Relaxed structures: NiWO4

Films of NiWO4 with (110) faces were cut to different thicknesses. Each has the bulk's composition, and bare surfaces. The in-plane lattice was held at the bulk's, and all atoms relaxed.

The (110) surface of NiWO4 (P2/c), 3.5 Å film, spin-polarized, not the ground state, relaxed in PBEsol:
12
Lattice="4.8931 0 0 -0.0105 7.2216 0 0 0 15.5303" pbc="T T F"
O 0.154 0.455 6.603
O 2.601 1.087 6.605
O 0.195 3.103 7.099
O 2.637 5.655 7.092
W 1.228 1.626 7.766
Ni 3.669 4.139 7.761
Ni 1.224 4.619 7.77
W 3.665 7.133 7.764
O 2.256 3.104 8.438
O 4.698 5.655 8.431
O 2.302 0.451 8.926
O 4.749 1.082 8.928

The (110) surface of NiWO4 (P2/c), 3.5 Å film, spin-polarized, not the ground state, relaxed in r2SCAN (doubtful: this method may have relaxed the cell to another structure than the given one):
12
Lattice="4.9027 -0.0007 0 -0.0115 7.2835 0 0 0 15.5303" pbc="T T F"
O 0.121 0.448 6.627
O 2.566 1.091 6.596
O 0.334 3.183 7.101
O 2.533 5.716 7.097
Ni 3.659 4.157 7.384
W 3.644 7.161 7.745
W 1.257 1.672 7.786
Ni 1.242 4.676 8.146
O 2.368 3.117 8.433
O 4.568 5.65 8.429
O 2.347 0.459 8.934
O 4.792 1.101 8.903

The (110) surface of NiWO4 (P2/c), 7.1 Å film, spin-polarized, not the ground state, relaxed in PBEsol:
24
Lattice="4.8931 0 0 -0.0105 7.2216 0 0 0 19.0584" pbc="T T F"
O 3.009 6.894 5.397
O 0.348 0.897 6.587
W 3.696 7.149 6.93
O 2.873 1.871 7.284
O 4.439 5.465 7.283
Ni 3.706 3.608 7.528
O 0.597 3.183 8.089
O 2.103 6.845 8.071
W 1.245 1.441 8.291
Ni 1.195 5.097 8.366
O 4.599 0.653 8.988
O 2.856 4.287 9.097
O 2.048 1.629 9.961
O 0.304 5.263 10.07
Ni 3.709 0.819 10.693
W 3.659 4.476 10.767
O 4.307 2.733 10.969
O 2.79 6.293 10.987
Ni 1.198 2.308 11.53
O 0.464 0.451 11.775
O 2.03 4.046 11.774
W 1.197 5.989 12.128
O 4.555 5.02 12.472
O 1.884 6.244 13.661

The (110) surface of NiWO4 (P2/c), 7.1 Å film, spin-polarized, not the ground state, relaxed in r2SCAN:
24
Lattice="4.9027 -0.0007 0 -0.0115 7.2835 0 0 0 19.0584" pbc="T T F"
O 3.025 6.983 5.365
O 0.345 0.918 6.57
W 3.71 7.223 6.893
O 4.433 5.535 7.247
O 2.876 1.882 7.273
Ni 3.734 3.638 7.486
O 2.121 6.927 8.047
O 0.618 3.195 8.078
W 1.257 1.461 8.295
Ni 1.181 5.173 8.376
O 4.638 0.646 8.967
O 2.876 4.317 9.098
O 2.037 1.649 9.96
O 0.275 5.321 10.092
Ni 3.732 0.794 10.682
W 3.655 4.506 10.763
O 4.294 2.771 10.981
O 2.78 6.323 11.012
Ni 1.178 2.328 11.572
O 0.479 0.432 11.812
O 2.036 4.085 11.785
W 1.191 6.027 12.165
O 4.567 5.048 12.489
O 1.875 6.267 13.693

The (110) surface of NiWO4 (P2/c), 10.6 Å film, spin-polarized, not the ground state, relaxed in PBEsol:
36
Lattice="4.8931 0 0 -0.0105 7.2216 0 0 0 22.5864" pbc="T T F"
O 3.008 6.893 5.407
O 0.333 0.907 6.606
W 3.692 7.166 6.939
O 2.862 1.856 7.303
O 4.439 5.466 7.288
Ni 3.722 3.583 7.473
O 0.599 3.181 8.091
O 2.086 6.851 8.092
Ni 1.185 5.093 8.349
W 1.234 1.431 8.361
O 4.597 0.635 9.03
O 2.881 4.282 9.046
O 2.025 1.676 10.003
O 0.366 5.3 10.133
W 3.668 4.35 10.699
Ni 3.675 0.877 10.77
O 4.454 2.739 10.852
O 2.798 6.279 10.89
O 0.46 0.335 11.735
O 2.106 4.016 11.697
Ni 1.239 2.197 11.816
W 1.235 5.945 11.887
O 4.537 4.996 12.453
O 2.889 1.398 12.583
O 2.023 6.014 13.541
O 0.317 2.439 13.556
W 3.68 1.643 14.225
Ni 3.719 5.203 14.237
O 2.818 3.445 14.494
O 4.305 7.115 14.496
Ni 1.181 6.713 15.113
O 2.052 1.218 15.284
O 0.465 4.83 15.298
W 1.212 3.13 15.648
O 4.581 2.167 15.98
O 1.896 3.402 17.179

The (110) surface of NiWO4 (P2/c), 10.6 Å film, spin-polarized, not the ground state, relaxed in r2SCAN:
36
Lattice="4.9027 -0.0007 0 -0.0115 7.2835 0 0 0 22.5864" pbc="T T F"
O 3.015 6.988 5.358
O 0.321 0.933 6.572
W 3.696 7.246 6.885
O 4.427 5.545 7.239
O 2.862 1.876 7.274
Ni 3.749 3.617 7.411
O 0.62 3.208 8.058
O 2.095 6.941 8.052
W 1.242 1.462 8.344
Ni 1.173 5.175 8.34
O 4.629 0.651 8.999
O 2.91 4.318 9.033
O 2.021 1.701 9.975
O 0.35 5.351 10.14
W 3.676 4.38 10.682
Ni 3.68 0.875 10.756
O 4.454 2.78 10.838
O 2.781 6.32 10.891
O 0.47 0.32 11.748
O 2.13 4.064 11.696
Ni 1.243 2.225 11.83
W 1.236 6.004 11.905
O 4.561 5.032 12.446
O 2.902 1.399 12.611
O 0.295 2.449 13.588
O 2.002 6.065 13.553
W 3.682 1.638 14.242
Ni 3.739 5.208 14.247
O 2.816 3.443 14.534
O 4.292 7.175 14.528
Ni 1.163 6.767 15.176
O 2.061 1.224 15.313
O 0.485 4.839 15.347
W 1.215 3.138 15.701
O 4.603 2.167 16.014
O 1.897 3.396 17.228
